Relaxed structures: Mg3Ga

Films of Mg3Ga with (111) faces were cut to different thicknesses. Each has the bulk's composition, and bare surfaces. The in-plane lattice was held at the bulk's, and all atoms relaxed.

Mg3Ga (Pm-3m), relaxed in r2SCAN+SOC (our DFT code):
{"group": "Pm-3m", "cell": {"a": 4.314}, "sites": [["Ga", "1b", 0.5, 0.5, 0.5], ["Mg", "3d", 0, 0, 0.5]]}

Mg3Ga (Pm-3m), relaxed in r2SCAN-L (VASP):
{"group": "Pm-3m", "cell": {"a": 4.288}, "sites": [["Ga", "1b", 0.5, 0.5, 0.5], ["Mg", "3d", 0, 0, 0.5]]}

The (111) surface of Mg3Ga (Pm-3m), 5.0 Å film, relaxed in r2SCAN (our DFT code):
8
Lattice="6.1016 0 0 -3.0508 5.2841 0 0 0 15.492" pbc="T T F"
Mg 4.576 0.858 6.436
Mg 0.019 3.534 6.436
Mg 3.032 3.534 6.436
Ga 1.525 0.881 6.632
Ga 1.525 4.403 8.86
Mg 0.019 1.75 9.056
Mg 3.032 1.75 9.056
Mg -1.525 4.426 9.056

The (111) surface of Mg3Ga (Pm-3m), 5.0 Å film, relaxed in PBEsol (our DFT code):
8
Lattice="6.1 0 0 -3.05 5.2828 0 0 0 15.492" pbc="T T F"
Mg 4.575 0.865 6.424
Mg 0.013 3.529 6.424
Mg 3.037 3.529 6.424
Ga 1.525 0.88 6.655
Ga 1.525 4.402 8.837
Mg 0.013 1.753 9.068
Mg 3.037 1.753 9.068
Mg -1.525 4.418 9.068

The (111) surface of Mg3Ga (Pm-3m), 5.0 Å film, relaxed in r2SCAN+SOC (our DFT code):
8
Lattice="6.1011 0 0 -3.0506 5.2837 0 0 0 15.492" pbc="T T F"
Mg 4.576 0.859 6.436
Mg 0.018 3.533 6.436
Mg 3.032 3.533 6.436
Ga 1.525 0.881 6.633
Ga 1.525 4.403 8.859
Mg 0.018 1.751 9.056
Mg 3.032 1.751 9.056
Mg -1.525 4.424 9.056

The (111) surface of Mg3Ga (Pm-3m), 5.0 Å film, relaxed in r2SCAN-L (VASP):
8
Lattice="6.0634 0 0 -3.0317 5.2511 0 0 0 15.492" pbc="T T F"
Mg 4.548 0.849 6.444
Mg 0.022 3.514 6.444
Mg 3.009 3.514 6.444
Ga 1.516 0.875 6.63
Ga 1.516 4.376 8.862
Mg 0.022 1.737 9.048
Mg 3.009 1.737 9.048
Mg -1.516 4.402 9.048

The (111) surface of Mg3Ga (Pm-3m), 7.5 Å film, relaxed in r2SCAN (our DFT code):
12
Lattice="6.1016 0 0 -3.0508 5.2841 0 0 0 17.984" pbc="T T F"
Mg 4.576 0.855 6.367
Mg 0.022 3.536 6.367
Mg 3.029 3.536 6.367
Ga 1.525 0.881 6.509
Mg 0 1.761 8.992
Mg 3.051 1.761 8.992
Mg -1.525 4.403 8.992
Ga 1.525 4.403 8.992
Ga -1.525 2.642 11.475
Mg 1.525 2.668 11.617
Mg 0.022 5.271 11.617
Mg 3.029 5.271 11.617

The (111) surface of Mg3Ga (Pm-3m), 7.5 Å film, relaxed in PBEsol (our DFT code):
12
Lattice="6.1 0 0 -3.05 5.2828 0 0 0 17.984" pbc="T T F"
Mg 4.575 0.857 6.357
Mg 0.02 3.534 6.357
Mg 3.03 3.534 6.357
Ga 1.525 0.88 6.515
Mg 0 1.761 8.992
Mg 3.05 1.761 8.992
Mg -1.525 4.402 8.992
Ga 1.525 4.402 8.992
Ga -1.525 2.641 11.469
Mg 1.525 2.665 11.627
Mg 0.02 5.271 11.627
Mg 3.03 5.271 11.627

The (111) surface of Mg3Ga (Pm-3m), 7.5 Å film, relaxed in r2SCAN+SOC (our DFT code):
12
Lattice="6.1011 0 0 -3.0506 5.2837 0 0 0 17.984" pbc="T T F"
Mg 4.576 0.855 6.368
Mg 0.022 3.535 6.368
Mg 3.029 3.535 6.368
Ga 1.525 0.881 6.512
Mg 0 1.761 8.992
Mg 3.051 1.761 8.992
Mg -1.525 4.403 8.992
Ga 1.525 4.403 8.992
Ga -1.525 2.642 11.472
Mg 1.525 2.667 11.616
Mg 0.022 5.271 11.616
Mg 3.029 5.271 11.616

The (111) surface of Mg3Ga (Pm-3m), 10.0 Å film, relaxed in r2SCAN (our DFT code):
16
Lattice="6.1016 0 0 -3.0508 5.2841 0 0 0 20.476" pbc="T T F"
Mg 4.576 0.863 6.398
Mg 0.015 3.531 6.398
Mg 3.036 3.531 6.398
Ga 1.525 0.881 6.578
Ga 1.525 4.403 8.944
Mg 0.001 1.761 8.965
Mg 3.05 1.761 8.965
Mg -1.525 4.404 8.965
Mg 0.001 0 11.511
Mg 3.05 0 11.511
Ga -1.525 2.642 11.532
Mg 1.525 2.641 11.511
Ga 1.525 0.881 13.898
Mg 4.576 0.898 14.078
Mg -0.015 3.514 14.078
Mg 3.066 3.514 14.078

The (111) surface of Mg3Ga (Pm-3m), 10.0 Å film, relaxed in PBEsol (our DFT code):
16
Lattice="6.1 0 0 -3.05 5.2828 0 0 0 20.476" pbc="T T F"
Mg 4.575 0.865 6.391
Mg 0.014 3.53 6.391
Mg 3.036 3.53 6.391
Ga 1.525 0.88 6.588
Ga 1.525 4.402 8.944
Mg -0.001 1.762 8.965
Mg 3.051 1.762 8.965
Mg -1.525 4.401 8.965
Ga -1.525 2.641 11.532
Mg 1.525 2.643 11.511
Mg 0.001 5.282 11.511
Mg 3.049 5.282 11.511
Ga 1.525 0.88 13.888
Mg 4.575 0.896 14.085
Mg -0.014 3.514 14.085
Mg 3.064 3.514 14.085

The (111) surface of Mg3Ga (Pm-3m), 10.0 Å film, relaxed in r2SCAN+SOC (our DFT code):
16
Lattice="6.1011 0 0 -3.0506 5.2837 0 0 0 20.476" pbc="T T F"
Mg 4.576 0.863 6.4
Mg 0.015 3.531 6.4
Mg 3.035 3.531 6.4
Ga 1.525 0.881 6.58
Ga 1.525 4.403 8.947
Mg 0.001 1.761 8.965
Mg 3.05 1.761 8.965
Mg -1.525 4.404 8.965
Mg 0.001 0 11.511
Mg 3.05 0 11.511
Ga -1.525 2.642 11.529
Mg 1.525 2.641 11.511
Ga 1.525 0.881 13.896
Mg 4.576 0.898 14.076
Mg -0.015 3.514 14.076
Mg 3.066 3.514 14.076

The (111) surface of Mg3Ga (Pm-3m), 12.5 Å film, relaxed in r2SCAN (our DFT code):
20
Lattice="6.1016 0 0 -3.0508 5.2841 0 0 0 22.968" pbc="T T F"
Mg 4.576 0.859 6.431
Mg 0.019 3.533 6.431
Mg 3.032 3.533 6.431
Ga 1.525 0.881 6.58
Mg -0.002 1.763 8.982
Mg 3.053 1.763 8.982
Mg -1.525 4.401 8.982
Ga 1.525 4.403 8.965
Mg 0 0 11.484
Mg 3.051 0 11.484
Ga -1.525 2.642 11.484
Mg 1.525 2.642 11.484
Ga 1.525 0.881 14.003
Mg 4.576 0.883 13.986
Mg -0.002 3.521 13.986
Mg 3.053 3.521 13.986
Ga 1.525 4.403 16.388
Mg 0.019 1.751 16.537
Mg 3.032 1.751 16.537
Mg -1.525 4.425 16.537

The (111) surface of Mg3Ga (Pm-3m), 12.5 Å film, relaxed in PBEsol (our DFT code):
20
Lattice="6.1 0 0 -3.05 5.2828 0 0 0 22.968" pbc="T T F"
Mg 4.575 0.861 6.419
Mg 0.017 3.531 6.419
Mg 3.033 3.531 6.419
Ga 1.525 0.88 6.589
Mg -0.003 1.763 8.978
Mg 3.053 1.763 8.978
Mg -1.525 4.398 8.978
Ga 1.525 4.402 8.974
Mg 0 0 11.484
Mg 3.05 0 11.484
Ga -1.525 2.641 11.484
Mg 1.525 2.641 11.484
Ga 1.525 0.88 13.994
Mg 4.575 0.884 13.99
Mg -0.003 3.52 13.99
Mg 3.053 3.52 13.99
Ga 1.525 4.402 16.379
Mg 0.017 1.751 16.549
Mg 3.033 1.751 16.549
Mg -1.525 4.422 16.549

The (111) surface of Mg3Ga (Pm-3m), 12.5 Å film, relaxed in r2SCAN+SOC (our DFT code):
20
Lattice="6.1011 0 0 -3.0506 5.2837 0 0 0 22.968" pbc="T T F"
Mg 4.576 0.859 6.432
Mg 0.018 3.533 6.432
Mg 3.032 3.533 6.432
Ga 1.525 0.881 6.581
Mg -0.002 1.763 8.983
Mg 3.053 1.763 8.983
Mg -1.525 4.4 8.983
Ga 1.525 4.403 8.967
Mg 0 0 11.484
Mg 3.051 0 11.484
Ga -1.525 2.642 11.484
Mg 1.525 2.642 11.484
Ga 1.525 0.881 14.001
Mg 4.576 0.883 13.985
Mg -0.002 3.521 13.985
Mg 3.053 3.521 13.985
Ga 1.525 4.403 16.387
Mg 0.018 1.751 16.536
Mg 3.032 1.751 16.536
Mg -1.525 4.424 16.536
